Relaxed structures: Hf2ZrSiC4

Films of Hf2ZrSiC4 with (11-20) faces were cut to different thicknesses. Each has the bulk's composition, and bare surfaces. Indices refer to the conventional cell of the ordered crystal (P3m1). The in-plane lattice was held at the bulk's, and all atoms relaxed.

Hf2ZrSiC4 (P3m1), relaxed in HSE06:
{"group": "P3m1", "cell": {"a": 3.507, "c": 10.952}, "sites": [["C", "1a", 0, 0, 0.5243], ["C", "1a", 0, 0, 0.994], ["C", "1b", "1/3", "2/3", 0.7362], ["C", "1c", "2/3", "1/3", 0.2549], ["Hf", "1a", 0, 0, 0.793], ["Hf", "1c", "2/3", "1/3", 0.0569], ["Si", "1b", "1/3", "2/3", 0.5697], ["Zr", "1a", 0, 0, 0.3191]]}

The (11-20) surface of Hf2ZrSiC4 (P3m1), 3.5 Å film, relaxed in HSE06:
16
Lattice="10.9629 0 0 0 6.0755 0 0 0 14.7442" pbc="T T F"
Hf 2.144 2.758 6.394
C 0.057 2.815 6.468
Hf 10.42 4.83 6.549
Zr 7.526 2.814 6.583
C 8.331 4.714 6.62
C 2.75 4.742 6.659
C 5.374 3.055 7.011
Si 4.53 4.65 7.072
C 5.374 0.017 7.733
Si 4.53 1.612 7.672
C 2.75 1.705 8.085
C 8.331 1.677 8.124
Hf 10.42 1.792 8.195
Zr 7.526 5.852 8.161
Hf 2.144 5.795 8.35
C 0.057 5.853 8.276

The (11-20) surface of Hf2ZrSiC4 (P3m1), 3.5 Å film, relaxed in PBEsol:
16
Lattice="10.904 0 0 0 6.0424 0 0 0 14.7442" pbc="T T F"
Hf 2.124 2.727 6.372
C 0.04 2.785 6.451
Hf 10.398 4.816 6.537
Zr 7.518 2.796 6.574
C 8.308 4.709 6.602
C 2.687 4.719 6.654
C 5.35 3.036 6.997
Si 4.487 4.625 7.069
C 5.35 0.014 7.747
Si 4.487 1.604 7.675
C 2.687 1.698 8.09
C 8.308 1.687 8.142
Hf 10.398 1.795 8.207
Zr 7.518 5.817 8.171
C 0.04 5.806 8.293
Hf 2.124 5.748 8.372

The (11-20) surface of Hf2ZrSiC4 (P3m1), 3.5 Å film, relaxed in r2SCAN:
16
Lattice="10.9828 0 0 0 6.0748 0 0 0 14.7442" pbc="T T F"
Hf 2.141 2.752 6.387
C 0.057 2.817 6.479
Hf 10.443 4.833 6.538
Zr 7.54 2.806 6.576
C 8.357 4.712 6.616
C 2.748 4.734 6.669
C 5.388 3.065 7.029
Si 4.533 4.654 7.075
C 5.388 0.028 7.715
Si 4.533 1.617 7.669
C 2.748 1.696 8.075
C 8.357 1.675 8.128
Hf 10.443 1.796 8.207
Zr 7.54 5.844 8.168
C 0.057 5.855 8.265
Hf 2.141 5.789 8.358

The (11-20) surface of Hf2ZrSiC4 (P3m1), 5.2 Å film, relaxed in HSE06:
24
Lattice="10.9629 0 0 0 6.0755 0 0 0 16.4885" pbc="T T F"
Hf 2.398 3.03 6.431
C 2.863 0.946 6.492
Zr 7.395 2.997 6.488
C 0.254 3.22 6.515
C 8.218 4.896 6.51
Hf 10.308 5.089 6.45
C 5.209 2.929 6.716
Si 4.568 1.204 6.963
C 10.817 0.046 8.244
C 8.164 2.062 8.244
Hf 10.385 2.216 8.244
C 2.865 4.004 8.244
Si 4.723 3.993 8.244
Hf 2.109 6.024 8.244
C 5.278 6.009 8.244
Zr 7.594 6.004 8.244
Si 4.568 1.204 9.526
C 5.209 2.929 9.772
C 2.863 0.946 9.997
Zr 7.395 2.997 10
C 0.254 3.22 9.974
C 8.218 4.896 9.978
Hf 10.308 5.089 10.038
Hf 2.398 3.03 10.057

The (11-20) surface of Hf2ZrSiC4 (P3m1), 5.2 Å film, relaxed in PBEsol:
24
Lattice="10.904 0 0 0 6.0424 0 0 0 16.4885" pbc="T T F"
Hf 2.397 3.025 6.439
Hf 10.267 5.078 6.439
C 2.826 0.931 6.5
Zr 7.353 2.957 6.485
C 0.261 3.208 6.527
C 8.189 4.856 6.508
C 5.165 2.922 6.711
Si 4.545 1.186 6.967
C 10.716 0.05 8.244
C 8.119 2.051 8.244
Hf 10.325 2.215 8.244
C 2.845 3.995 8.244
Si 4.714 3.994 8.244
Hf 2.059 5.996 8.244
C 5.272 5.962 8.244
Zr 7.583 5.96 8.244
Si 4.545 1.186 9.522
C 5.165 2.922 9.777
C 2.826 0.931 9.989
Hf 2.397 3.025 10.049
Zr 7.353 2.957 10.003
C 0.261 3.208 9.961
C 8.189 4.856 9.981
Hf 10.267 5.078 10.049

The (11-20) surface of Hf2ZrSiC4 (P3m1), 5.2 Å film, relaxed in r2SCAN:
24
Lattice="10.9828 0 0 0 6.0748 0 0 0 16.4885" pbc="T T F"
Hf 2.39 3.038 6.429
Hf 10.334 5.092 6.448
C 2.861 0.957 6.499
Zr 7.416 2.984 6.475
C 0.249 3.216 6.52
C 8.245 4.891 6.51
C 5.22 2.933 6.719
Si 4.575 1.207 6.961
C 10.843 0.039 8.244
C 8.189 2.059 8.244
Hf 10.403 2.202 8.244
C 2.865 4.005 8.244
Si 4.729 3.995 8.244
Hf 2.11 6.026 8.244
C 5.283 6.005 8.244
Zr 7.602 6.002 8.244
Si 4.575 1.207 9.527
C 5.22 2.933 9.769
C 2.861 0.957 9.99
Zr 7.416 2.984 10.013
C 0.249 3.216 9.968
C 8.245 4.891 9.979
Hf 10.334 5.092 10.041
Hf 2.39 3.038 10.06

The (11-20) surface of Hf2ZrSiC4 (P3m1), 7.0 Å film, relaxed in HSE06:
32
Lattice="10.9629 0 0 0 6.0755 0 0 0 18.2327" pbc="T T F"
Hf 2.383 3.046 6.438
Zr 7.4 2.988 6.43
Hf 10.306 5.074 6.423
C 2.909 1.008 6.524
C 0.242 3.203 6.464
C 8.216 4.885 6.546
C 5.272 2.938 6.86
Si 4.581 1.239 7.116
C 8.178 1.999 8.109
Hf 10.344 2.127 8.129
C 10.872 0.015 8.189
C 2.852 4.024 8.24
Zr 7.559 6.003 8.24
Hf 2.138 6.051 8.214
Si 4.714 4.036 8.273
C 5.263 6.043 8.305
C 5.263 3.005 9.928
C 2.852 0.987 9.992
Si 4.714 0.998 9.96
Hf 2.138 3.013 10.018
Zr 7.559 2.965 9.993
C 10.872 3.053 10.043
C 8.178 5.037 10.124
Hf 10.344 5.164 10.104
Si 4.581 4.277 11.117
C 5.272 5.976 11.373
C 8.216 1.847 11.687
C 2.909 4.045 11.708
Hf 2.383 0.009 11.795
C 0.242 0.165 11.769
Hf 10.306 2.037 11.81
Zr 7.4 6.026 11.802

The (11-20) surface of Hf2ZrSiC4 (P3m1), 7.0 Å film, relaxed in PBEsol:
32
Lattice="10.904 0 0 0 6.0424 0 0 0 18.2327" pbc="T T F"
Zr 7.358 2.959 6.424
Hf 10.267 5.067 6.41
C 2.873 0.98 6.527
Hf 2.388 3.037 6.464
C 0.256 3.197 6.475
C 8.186 4.854 6.537
C 5.222 2.927 6.853
Si 4.555 1.213 7.116
C 8.136 1.996 8.108
Hf 10.29 2.126 8.125
C 10.77 0.015 8.192
Hf 2.09 6.017 8.219
Zr 7.544 5.967 8.239
C 2.833 4.008 8.269
Si 4.705 4.024 8.287
C 5.254 5.996 8.315
Si 4.705 1.002 9.946
C 5.254 2.974 9.918
C 2.833 0.987 9.964
Zr 7.544 2.946 9.993
Hf 2.09 2.996 10.014
C 10.77 3.037 10.041
C 8.136 5.017 10.125
Hf 10.29 5.147 10.107
Si 4.555 4.235 11.116
C 5.222 5.948 11.38
C 8.186 1.833 11.695
C 2.873 4.001 11.706
Hf 2.388 0.016 11.769
C 0.256 0.175 11.758
Hf 10.267 2.046 11.823
Zr 7.358 5.98 11.808

The (11-20) surface of Hf2ZrSiC4 (P3m1), 7.0 Å film, relaxed in r2SCAN:
32
Lattice="10.9828 0 0 0 6.0748 0 0 0 18.2327" pbc="T T F"
Zr 7.429 2.976 6.417
Hf 2.365 3.054 6.434
Hf 10.331 5.079 6.421
C 2.907 1.021 6.527
C 0.229 3.197 6.467
C 8.243 4.884 6.544
C 5.296 2.938 6.868
Si 4.591 1.241 7.1
C 8.206 1.996 8.113
Hf 10.368 2.116 8.134
C 10.903 0.007 8.19
C 2.85 4.027 8.233
Zr 7.563 6.001 8.238
Hf 2.143 6.055 8.216
Si 4.715 4.037 8.268
C 5.259 6.045 8.303
C 5.259 3.007 9.929
C 2.85 0.989 10
Si 4.715 1 9.965
Hf 2.143 3.017 10.017
Zr 7.563 2.964 9.994
C 10.903 3.045 10.043
C 8.206 5.033 10.119
Hf 10.368 5.153 10.099
Si 4.591 4.278 11.133
C 5.296 5.976 11.365
C 8.243 1.846 11.689
C 2.907 4.058 11.705
Hf 2.365 0.017 11.799
C 0.229 0.159 11.766
Hf 10.331 2.041 11.812
Zr 7.429 6.013 11.815

The (11-20) surface of Hf2ZrSiC4 (P3m1), 8.7 Å film, relaxed in HSE06:
40
Lattice="10.9629 0 0 0 6.0755 0 0 0 19.9769" pbc="T T F"
Zr 7.419 2.973 6.444
Hf 2.371 3.07 6.407
C 0.235 3.183 6.433
Hf 10.303 5.06 6.37
C 2.96 1.055 6.538
C 8.219 4.884 6.475
C 5.346 2.96 6.962
Si 4.606 1.281 7.19
C 10.851 0.001 8.14
Hf 10.366 2.118 8.126
C 8.191 2.009 8.166
C 2.845 4.067 8.184
Zr 7.566 6 8.18
Hf 2.114 6.063 8.182
Si 4.696 4.057 8.352
C 5.27 6.055 8.387
C 2.818 0.923 9.988
Si 4.677 0.949 9.988
C 0.08 3.028 9.988
Hf 2.293 3.024 9.988
Zr 7.428 2.961 9.988
C 5.111 3.074 9.988
C 8.163 4.976 9.988
Hf 10.307 5.053 9.988
Si 4.696 4.057 11.625
C 5.27 6.055 11.59
C 10.851 0.001 11.837
C 8.191 2.009 11.811
C 2.845 4.067 11.793
Zr 7.566 6 11.797
Hf 2.114 6.063 11.795
Hf 10.366 2.118 11.851
Si 4.606 1.281 12.787
C 5.346 2.96 13.015
C 2.96 1.055 13.439
Zr 7.419 2.973 13.533
C 0.235 3.183 13.544
C 8.219 4.884 13.502
Hf 2.371 3.07 13.57
Hf 10.303 5.06 13.607

The (11-20) surface of Hf2ZrSiC4 (P3m1), 8.7 Å film, relaxed in PBEsol:
40
Lattice="10.904 0 0 0 6.0424 0 0 0 19.9769" pbc="T T F"
Zr 7.396 2.937 6.442
Hf 2.351 3.065 6.423
C 0.225 3.165 6.443
Hf 10.262 5.048 6.366
C 8.188 4.855 6.473
C 2.924 1.045 6.552
C 5.323 2.95 6.966
Si 4.584 1.267 7.196
Hf 10.315 2.11 8.137
C 10.758 6.041 8.148
C 8.154 2.002 8.177
C 2.82 4.056 8.193
Hf 2.072 6.037 8.196
Zr 7.547 5.963 8.185
Si 4.678 4.047 8.358
C 5.255 6.012 8.397
C 2.799 0.913 9.988
Si 4.663 0.956 9.988
Zr 7.381 2.937 9.988
C 0.086 3.002 9.988
Hf 2.28 3.011 9.988
C 5.067 3.042 9.988
C 8.131 4.94 9.988
Hf 10.259 5.017 9.988
Si 4.678 4.047 11.619
C 5.255 6.012 11.58
C 8.154 2.002 11.8
Hf 10.315 2.11 11.84
C 2.82 4.056 11.784
Hf 2.072 6.037 11.781
Zr 7.547 5.963 11.792
C 10.758 6.041 11.829
Si 4.584 1.267 12.781
C 5.323 2.95 13.011
C 2.924 1.045 13.425
Zr 7.396 2.937 13.535
C 0.225 3.165 13.533
C 8.188 4.855 13.504
Hf 2.351 3.065 13.554
Hf 10.262 5.048 13.611

The (11-20) surface of Hf2ZrSiC4 (P3m1), 8.7 Å film, relaxed in r2SCAN:
40
Lattice="10.9828 0 0 0 6.0748 0 0 0 19.9769" pbc="T T F"
Zr 7.441 2.962 6.428
Hf 2.362 3.076 6.406
C 0.229 3.181 6.439
Hf 10.331 5.065 6.368
C 2.959 1.063 6.541
C 8.247 4.881 6.471
C 5.361 2.959 6.965
Si 4.617 1.278 7.173
Hf 10.388 2.11 8.129
C 10.877 6.071 8.142
C 8.218 2.008 8.164
C 2.846 4.068 8.185
Zr 7.573 6 8.176
Hf 2.116 6.065 8.183
Si 4.7 4.055 8.35
C 5.27 6.055 8.386
C 2.817 0.929 9.988
Si 4.678 0.955 9.988
C 0.077 3.025 9.988
Hf 2.283 3.027 9.988
Zr 7.441 2.959 9.988
C 5.116 3.079 9.988
C 8.186 4.977 9.988
Hf 10.33 5.051 9.988
Si 4.7 4.055 11.627
C 5.27 6.055 11.591
C 8.218 2.008 11.813
Hf 10.388 2.11 11.848
C 2.846 4.068 11.792
Zr 7.573 6 11.8
Hf 2.116 6.065 11.794
C 10.877 6.071 11.834
Si 4.617 1.278 12.804
C 5.361 2.959 13.012
C 2.959 1.063 13.436
Zr 7.441 2.962 13.548
C 0.229 3.181 13.538
C 8.247 4.881 13.506
Hf 2.362 3.076 13.57
Hf 10.331 5.065 13.609
